Relaxed structures: KNbO3

In KNbO3, one K atom in 8 was replaced by Rb or Cs. All runs used one cell of 40 atoms, in which the atoms and the lattice relaxed.

KNbO3 (Fd-3m), relaxed in HSE06:
{"group": "Fd-3m", "origin": 2, "cell": {"a": 10.556}, "sites": [["K", "16c", 0, 0, 0], ["Nb", "16d", 0, 0, 0.5], ["O", "48f", 0.0628, 0.375, 0.875]]}

Rb substituting for K in KNbO3 (Fd-3m), 1 in 8, relaxed in HSE06:
{"group": "P2/m", "cell": {"a": 7.466, "b": 7.483, "c": 10.57, "beta": 90.18}, "sites": [["K", "1b", 0, 0.5, 0], ["K", "1e", 0.5, 0.5, 0], ["K", "1g", 0.5, 0, 0.5], ["K", "4o", 0.2497, 0.2506, 0.7505], ["Nb", "1a", 0, 0, 0], ["Nb", "1d", 0.5, 0, 0], ["Nb", "1f", 0, 0.5, 0.5], ["Nb", "1h", 0.5, 0.5, 0.5], ["Nb", "4o", 0.2511, 0.2506, 0.2491], ["O", "2m", 0.2497, 0, 0.9374], ["O", "2m", 0.2531, 0, 0.3098], ["O", "2n", 0.2501, 0.5, 0.5629], ["O", "2n", 0.2517, 0.5, 0.1858], ["O", "4o", 0.0623, 0.1878, 0.1248], ["O", "4o", 0.064, 0.3149, 0.3738], ["O", "4o", 0.4381, 0.3124, 0.375], ["O", "4o", 0.4387, 0.188, 0.1246], ["Rb", "1c", 0, 0, 0.5]]}

Rb substituting for K in KNbO3 (Fd-3m), 1 in 8, relaxed in PBEsol:
{"group": "P2/m", "cell": {"a": 7.47, "b": 7.487, "c": 10.574, "beta": 90.18}, "sites": [["K", "1b", 0, 0.5, 0], ["K", "1e", 0.5, 0.5, 0], ["K", "1g", 0.5, 0, 0.5], ["K", "4o", 0.2498, 0.2505, 0.7505], ["Nb", "1a", 0, 0, 0], ["Nb", "1d", 0.5, 0, 0], ["Nb", "1f", 0, 0.5, 0.5], ["Nb", "1h", 0.5, 0.5, 0.5], ["Nb", "4o", 0.2511, 0.2506, 0.2491], ["O", "2m", 0.2497, 0, 0.9367], ["O", "2m", 0.2529, 0, 0.3104], ["O", "2n", 0.2501, 0.5, 0.5636], ["O", "2n", 0.2516, 0.5, 0.1851], ["O", "4o", 0.0616, 0.1884, 0.1248], ["O", "4o", 0.0633, 0.3141, 0.3739], ["O", "4o", 0.4387, 0.3117, 0.375], ["O", "4o", 0.4394, 0.1887, 0.1246], ["Rb", "1c", 0, 0, 0.5]]}

Rb substituting for K in KNbO3 (Fd-3m), 1 in 8, relaxed in r2SCAN:
{"group": "P2/m", "cell": {"a": 7.49, "b": 7.508, "c": 10.604, "beta": 90.19}, "sites": [["K", "1b", 0, 0.5, 0], ["K", "1e", 0.5, 0.5, 0], ["K", "1g", 0.5, 0, 0.5], ["K", "4o", 0.2497, 0.2505, 0.7505], ["Nb", "1a", 0, 0, 0], ["Nb", "1d", 0.5, 0, 0], ["Nb", "1f", 0, 0.5, 0.5], ["Nb", "1h", 0.5, 0.5, 0.5], ["Nb", "4o", 0.2512, 0.2506, 0.249], ["O", "2m", 0.2497, 0, 0.9368], ["O", "2m", 0.2533, 0, 0.3101], ["O", "2n", 0.2502, 0.5, 0.5635], ["O", "2n", 0.2518, 0.5, 0.1851], ["O", "4o", 0.0618, 0.1883, 0.1248], ["O", "4o", 0.0635, 0.3145, 0.3737], ["O", "4o", 0.4386, 0.3119, 0.375], ["O", "4o", 0.4393, 0.1886, 0.1246], ["Rb", "1c", 0, 0, 0.5]]}

Cs substituting for K in KNbO3 (Fd-3m), 1 in 8, relaxed in HSE06:
{"group": "P2/m", "cell": {"a": 7.468, "b": 7.512, "c": 10.588, "beta": 90.44}, "sites": [["Cs", "1c", 0, 0, 0.5], ["K", "1b", 0, 0.5, 0], ["K", "1e", 0.5, 0.5, 0], ["K", "1g", 0.5, 0, 0.5], ["K", "4o", 0.2493, 0.2509, 0.7509], ["Nb", "1a", 0, 0, 0], ["Nb", "1d", 0.5, 0, 0], ["Nb", "1f", 0, 0.5, 0.5], ["Nb", "1h", 0.5, 0.5, 0.5], ["Nb", "4o", 0.2527, 0.2514, 0.2478], ["O", "2m", 0.2494, 0, 0.9377], ["O", "2m", 0.2569, 0, 0.3058], ["O", "2n", 0.2503, 0.5, 0.563], ["O", "2n", 0.2539, 0.5, 0.184], ["O", "4o", 0.0626, 0.1876, 0.1245], ["O", "4o", 0.0664, 0.3185, 0.3722], ["O", "4o", 0.4383, 0.3129, 0.375], ["O", "4o", 0.4398, 0.1883, 0.124]]}

Cs substituting for K in KNbO3 (Fd-3m), 1 in 8, relaxed in PBEsol:
{"group": "P2/m", "cell": {"a": 7.472, "b": 7.515, "c": 10.593, "beta": 90.44}, "sites": [["Cs", "1c", 0, 0, 0.5], ["K", "1b", 0, 0.5, 0], ["K", "1e", 0.5, 0.5, 0], ["K", "1g", 0.5, 0, 0.5], ["K", "4o", 0.2493, 0.2504, 0.7507], ["Nb", "1a", 0, 0, 0], ["Nb", "1d", 0.5, 0, 0], ["Nb", "1f", 0, 0.5, 0.5], ["Nb", "1h", 0.5, 0.5, 0.5], ["Nb", "4o", 0.2527, 0.2514, 0.2478], ["O", "2m", 0.2494, 0, 0.937], ["O", "2m", 0.2565, 0, 0.3065], ["O", "2n", 0.2503, 0.5, 0.5637], ["O", "2n", 0.2536, 0.5, 0.1833], ["O", "4o", 0.0618, 0.1883, 0.1246], ["O", "4o", 0.0659, 0.3178, 0.3723], ["O", "4o", 0.4389, 0.3121, 0.3751], ["O", "4o", 0.4406, 0.1889, 0.1241]]}

Cs substituting for K in KNbO3 (Fd-3m), 1 in 8, relaxed in r2SCAN:
{"group": "P2/m", "cell": {"a": 7.492, "b": 7.539, "c": 10.624, "beta": 90.47}, "sites": [["Cs", "1c", 0, 0, 0.5], ["K", "1b", 0, 0.5, 0], ["K", "1e", 0.5, 0.5, 0], ["K", "1g", 0.5, 0, 0.5], ["K", "4o", 0.2491, 0.2507, 0.7509], ["Nb", "1a", 0, 0, 0], ["Nb", "1d", 0.5, 0, 0], ["Nb", "1f", 0, 0.5, 0.5], ["Nb", "1h", 0.5, 0.5, 0.5], ["Nb", "4o", 0.2529, 0.2514, 0.2476], ["O", "2m", 0.2493, 0, 0.9372], ["O", "2m", 0.2574, 0, 0.3059], ["O", "2n", 0.2503, 0.5, 0.5636], ["O", "2n", 0.2541, 0.5, 0.1833], ["O", "4o", 0.062, 0.1881, 0.1245], ["O", "4o", 0.0662, 0.3185, 0.372], ["O", "4o", 0.4389, 0.3123, 0.3751], ["O", "4o", 0.4406, 0.1888, 0.124]]}
